Relaxed structures: Ta7Mo

In Ta7Mo, one Mo atom in 4 was replaced by Hf, W or Re. All runs used one cell of 32 atoms, in which the atoms and the lattice relaxed.

Ta7Mo (P4/mmm), relaxed in HSE06:
{"group": "P4/mmm", "cell": {"a": 4.638, "c": 6.582}, "sites": [["Mo", "1d", 0.5, 0.5, 0.5], ["Ta", "1a", 0, 0, 0], ["Ta", "1b", 0, 0, 0.5], ["Ta", "1c", 0.5, 0.5, 0], ["Ta", "4i", 0, 0.5, 0.2573]]}

Hf substituting for Mo in Ta7Mo (P4/mmm), 1 in 4, relaxed in r2SCAN:
{"group": "I4/mmm", "cell": {"a": 9.315, "c": 13.195}, "sites": [["Hf", "2a", 0, 0, 0], ["Mo", "2b", 0, 0, 0.5], ["Mo", "4c", 0, 0.5, 0], ["Ta", "4d", 0, 0.5, 0.25], ["Ta", "4e", 0, 0, 0.2466], ["Ta", "8f", 0.25, 0.25, 0.25], ["Ta", "8h", 0.2474, 0.2474, 0], ["Ta", "16n", 0, 0.2472, 0.3782], ["Ta", "16n", 0, 0.2588, 0.1245]]}

Hf substituting for Mo in Ta7Mo (P4/mmm), 1 in 4, relaxed in PBEsol:
{"group": "I4/mmm", "cell": {"a": 9.249, "c": 13.105}, "sites": [["Hf", "2a", 0, 0, 0], ["Mo", "2b", 0, 0, 0.5], ["Mo", "4c", 0, 0.5, 0], ["Ta", "4d", 0, 0.5, 0.25], ["Ta", "4e", 0, 0, 0.2468], ["Ta", "8f", 0.25, 0.25, 0.25], ["Ta", "8h", 0.2478, 0.2478, 0], ["Ta", "16n", 0, 0.2475, 0.378], ["Ta", "16n", 0, 0.2582, 0.1246]]}

Hf substituting for Mo in Ta7Mo (P4/mmm), 1 in 4, relaxed in HSE06:
{"group": "I4/mmm", "cell": {"a": 9.322, "c": 13.195}, "sites": [["Hf", "2a", 0, 0, 0], ["Mo", "2b", 0, 0, 0.5], ["Mo", "4c", 0, 0.5, 0], ["Ta", "4d", 0, 0.5, 0.25], ["Ta", "4e", 0, 0, 0.2456], ["Ta", "8f", 0.25, 0.25, 0.25], ["Ta", "8h", 0.247, 0.247, 0], ["Ta", "16n", 0, 0.2462, 0.3786], ["Ta", "16n", 0, 0.2607, 0.1237]]}

W substituting for Mo in Ta7Mo (P4/mmm), 1 in 4, relaxed in r2SCAN:
{"group": "I4/mmm", "cell": {"a": 9.278, "c": 13.159}, "sites": [["Mo", "2b", 0, 0, 0.5], ["Mo", "4c", 0, 0.5, 0], ["Ta", "4d", 0, 0.5, 0.25], ["Ta", "4e", 0, 0, 0.2487], ["Ta", "8f", 0.25, 0.25, 0.25], ["Ta", "8h", 0.2489, 0.2489, 0], ["Ta", "16n", 0, 0.2494, 0.3781], ["Ta", "16n", 0, 0.2509, 0.1223], ["W", "2a", 0, 0, 0]]}

W substituting for Mo in Ta7Mo (P4/mmm), 1 in 4, relaxed in PBEsol:
{"group": "I4/mmm", "cell": {"a": 9.213, "c": 13.076}, "sites": [["Mo", "2b", 0, 0, 0.5], ["Mo", "4c", 0, 0.5, 0], ["Ta", "4d", 0, 0.5, 0.25], ["Ta", "4e", 0, 0, 0.2489], ["Ta", "8f", 0.25, 0.25, 0.25], ["Ta", "8h", 0.2492, 0.2492, 0], ["Ta", "16n", 0, 0.2495, 0.3778], ["Ta", "16n", 0, 0.2508, 0.1225], ["W", "2a", 0, 0, 0]]}

W substituting for Mo in Ta7Mo (P4/mmm), 1 in 4, relaxed in HSE06:
{"group": "I4/mmm", "cell": {"a": 9.28, "c": 13.159}, "sites": [["Mo", "2b", 0, 0, 0.5], ["Mo", "4c", 0, 0.5, 0], ["Ta", "4d", 0, 0.5, 0.25], ["Ta", "4e", 0, 0, 0.2479], ["Ta", "8f", 0.25, 0.25, 0.25], ["Ta", "8h", 0.2483, 0.2483, 0], ["Ta", "16n", 0, 0.2487, 0.3789], ["Ta", "16n", 0, 0.2518, 0.1219], ["W", "2a", 0, 0, 0]]}

Re substituting for Mo in Ta7Mo (P4/mmm), 1 in 4, relaxed in r2SCAN:
{"group": "I4/mmm", "cell": {"a": 9.263, "c": 13.158}, "sites": [["Mo", "2b", 0, 0, 0.5], ["Mo", "4c", 0, 0.5, 0], ["Re", "2a", 0, 0, 0], ["Ta", "4d", 0, 0.5, 0.25], ["Ta", "4e", 0, 0, 0.2503], ["Ta", "8f", 0.25, 0.25, 0.25], ["Ta", "8h", 0.2497, 0.2497, 0.5], ["Ta", "16n", 0, 0.2487, 0.1216], ["Ta", "16n", 0, 0.2502, 0.3779]]}

Re substituting for Mo in Ta7Mo (P4/mmm), 1 in 4, relaxed in PBEsol:
{"group": "I4/mmm", "cell": {"a": 9.201, "c": 13.068}, "sites": [["Mo", "2b", 0, 0, 0.5], ["Mo", "4c", 0, 0.5, 0], ["Re", "2a", 0, 0, 0], ["Ta", "4d", 0, 0.5, 0.25], ["Ta", "4e", 0, 0, 0.2502], ["Ta", "8f", 0.25, 0.25, 0.25], ["Ta", "8h", 0.2499, 0.2499, 0.5], ["Ta", "16n", 0, 0.2489, 0.1218], ["Ta", "16n", 0, 0.2502, 0.3777]]}

Re substituting for Mo in Ta7Mo (P4/mmm), 1 in 4, relaxed in HSE06:
{"group": "I4/mmm", "cell": {"a": 9.263, "c": 13.164}, "sites": [["Mo", "2b", 0, 0, 0.5], ["Mo", "4c", 0, 0.5, 0], ["Re", "2a", 0, 0, 0], ["Ta", "4d", 0, 0.5, 0.25], ["Ta", "4e", 0, 0, 0.2506], ["Ta", "8f", 0.25, 0.25, 0.25], ["Ta", "8h", 0.2494, 0.2494, 0.5], ["Ta", "16n", 0, 0.2486, 0.121], ["Ta", "16n", 0, 0.2503, 0.3786]]}
